Relaxed structures: Hf2VC3

Films of Hf2VC3 were cut with (001) or (110) faces. Each has the bulk's composition, and bare surfaces. Indices refer to the conventional cell of the ordered crystal (I4/mmm). On the cubic axes of the simpler crystal in which V and Hf aren't told apart, (001) is of the type {100} and (110) is of the type {100}. The in-plane lattice was held at the bulk's, and all atoms relaxed.

Hf2VC3 (I4/mmm), relaxed in r2SCAN+SOC:
{"group": "I4/mmm", "cell": {"a": 3.195, "c": 13.377}, "sites": [["C", "2b", 0, 0, 0.5], ["C", "4e", 0, 0, 0.1596], ["Hf", "4e", 0, 0, 0.3368], ["V", "2a", 0, 0, 0]]}

The (001) surface of Hf2VC3 (I4/mmm), 13.3 Å film, relaxed in r2SCAN:
12
Lattice="3.197 0 0 0 3.197 0 0 0 23.9954" pbc="T T F"
Hf 0 0 6.543
C 1.598 1.598 6.516
C 0 0 8.652
V 1.598 1.598 8.704
Hf 0 0 10.844
C 1.598 1.598 10.773
C 0 0 13.223
Hf 1.598 1.598 13.152
V 0 0 15.291
C 1.598 1.598 15.343
C 0 0 17.479
Hf 1.598 1.598 17.453

The (001) surface of Hf2VC3 (I4/mmm), 13.3 Å film, relaxed in PBEsol:
12
Lattice="3.1727 0 0 0 3.1727 0 0 0 23.9954" pbc="T T F"
C 1.586 1.586 6.541
Hf 0 0 6.571
C 0 0 8.673
V 1.586 1.586 8.722
C 1.586 1.586 10.781
Hf 0 0 10.855
Hf 1.586 1.586 13.14
C 0 0 13.215
V 0 0 15.274
C 1.586 1.586 15.322
Hf 1.586 1.586 17.425
C 0 0 17.454

The (001) surface of Hf2VC3 (I4/mmm), 13.3 Å film, relaxed in r2SCAN+SOC:
12
Lattice="3.1946 0 0 0 3.1946 0 0 0 23.9954" pbc="T T F"
Hf 0 0 6.545
C 1.597 1.597 6.519
C 0 0 8.654
V 1.597 1.597 8.705
Hf 0 0 10.845
C 1.597 1.597 10.776
C 0 0 13.219
Hf 1.597 1.597 13.151
V 0 0 15.29
C 1.597 1.597 15.341
C 0 0 17.477
Hf 1.597 1.597 17.45

The (110) surface of Hf2VC3 (I4/mmm), 9.0 Å film, relaxed in r2SCAN+SOC:
24
Lattice="4.5178 0 0 -2.2589 6.6884 0 0 0 19.7304" pbc="T T F"
C 2.259 2.108 6.441
C 0 4.58 6.441
Hf 0 2.169 6.513
Hf 2.259 4.519 6.513
C 0 0 6.661
V 2.259 0 6.802
C 2.259 0 8.737
C 0 2.166 8.711
C 2.259 4.522 8.711
V 0 0 8.783
Hf 2.259 2.215 8.759
Hf 0 4.474 8.759
V 2.259 0 10.948
C 0 0 10.994
Hf 0 2.215 10.972
C 2.259 2.166 11.02
C 0 4.522 11.02
Hf 2.259 4.474 10.972
V 0 0 12.928
C 2.259 0 13.07
Hf 2.259 2.169 13.218
Hf 0 4.519 13.218
C 0 2.108 13.29
C 2.259 4.58 13.29
